Relaxed structures: ZrIrGa5

In ZrIrGa5, one Zr atom in 4 was replaced by V, Hf or Ta. All runs used one cell of 28 atoms, in which the atoms and the lattice relaxed.

ZrIrGa5 (P4/mmm), relaxed in PBEsol:
{"group": "P4/mmm", "cell": {"a": 4.21, "c": 6.647}, "sites": [["Ga", "1c", 0.5, 0.5, 0], ["Ga", "4i", 0, 0.5, 0.2934], ["Ir", "1b", 0, 0, 0.5], ["Zr", "1a", 0, 0, 0]]}

ZrIrGa5 (P4/mmm), relaxed in HSE06:
{"group": "P4/mmm", "cell": {"a": 4.225, "c": 6.707}, "sites": [["Ga", "1c", 0.5, 0.5, 0], ["Ga", "4i", 0, 0.5, 0.296], ["Ir", "1b", 0, 0, 0.5], ["Zr", "1a", 0, 0, 0]]}

V substituting for Zr in ZrIrGa5 (P4/mmm), 1 in 4, spin-polarized, relaxed in PBEsol:
{"group": "I4/mmm", "cell": {"a": 8.422, "c": 13.104}, "sites": [["Ga", "8h", 0.2467, 0.2467, 0], ["Ga", "16n", 0, 0.2473, 0.1427], ["Ga", "16n", 0, 0.2501, 0.3529], ["Ir", "4d", 0, 0.5, 0.25], ["Ir", "4e", 0, 0, 0.2484], ["V", "2a", 0, 0, 0], ["Zr", "2b", 0, 0, 0.5], ["Zr", "4c", 0, 0.5, 0]]}

V substituting for Zr in ZrIrGa5 (P4/mmm), 1 in 4, spin-polarized, relaxed in HSE06 (doubtful):
{"group": "I4/mmm", "cell": {"a": 8.482, "c": 13.219}, "sites": [["Ga", "8h", 0.2473, 0.2473, 0], ["Ga", "16n", 0, 0.2484, 0.351], ["Ga", "16n", 0, 0.2508, 0.145], ["Ir", "4d", 0, 0.5, 0.25], ["Ir", "4e", 0, 0, 0.2448], ["V", "2a", 0, 0, 0], ["Zr", "2b", 0, 0, 0.5], ["Zr", "4c", 0, 0.5, 0]]}

Hf substituting for Zr in ZrIrGa5 (P4/mmm), 1 in 4, relaxed in PBEsol:
{"group": "I4/mmm", "cell": {"a": 8.419, "c": 13.272}, "sites": [["Ga", "8h", 0.2491, 0.2491, 0], ["Ga", "16n", 0, 0.2498, 0.1463], ["Ga", "16n", 0, 0.25, 0.3532], ["Hf", "2a", 0, 0, 0], ["Ir", "4d", 0, 0.5, 0.25], ["Ir", "4e", 0, 0, 0.25], ["Zr", "2b", 0, 0, 0.5], ["Zr", "4c", 0, 0.5, 0]]}

Hf substituting for Zr in ZrIrGa5 (P4/mmm), 1 in 4, relaxed in HSE06:
{"group": "I4/mmm", "cell": {"a": 8.457, "c": 13.378}, "sites": [["Ga", "8h", 0.2494, 0.2494, 0], ["Ga", "16n", 0, 0.25, 0.352], ["Ga", "16n", 0, 0.25, 0.1477], ["Hf", "2a", 0, 0, 0], ["Ir", "4d", 0, 0.5, 0.25], ["Ir", "4e", 0, 0, 0.2499], ["Zr", "2b", 0, 0, 0.5], ["Zr", "4c", 0, 0.5, 0]]}

Ta substituting for Zr in ZrIrGa5 (P4/mmm), 1 in 4, relaxed in PBEsol:
{"group": "I4/mmm", "cell": {"a": 8.39, "c": 13.247}, "sites": [["Ga", "8h", 0.2485, 0.2485, 0], ["Ga", "16n", 0, 0.2484, 0.1452], ["Ga", "16n", 0, 0.2501, 0.3533], ["Ir", "4d", 0, 0.5, 0.25], ["Ir", "4e", 0, 0, 0.2494], ["Ta", "2a", 0, 0, 0], ["Zr", "2b", 0, 0, 0.5], ["Zr", "4c", 0, 0.5, 0]]}

Ta substituting for Zr in ZrIrGa5 (P4/mmm), 1 in 4, relaxed in HSE06:
{"group": "I4/mmm", "cell": {"a": 8.433, "c": 13.326}, "sites": [["Ga", "8h", 0.2485, 0.2485, 0], ["Ga", "16n", 0, 0.2483, 0.1463], ["Ga", "16n", 0, 0.25, 0.3522], ["Ir", "4d", 0, 0.5, 0.25], ["Ir", "4e", 0, 0, 0.2494], ["Ta", "2a", 0, 0, 0], ["Zr", "2b", 0, 0, 0.5], ["Zr", "4c", 0, 0.5, 0]]}
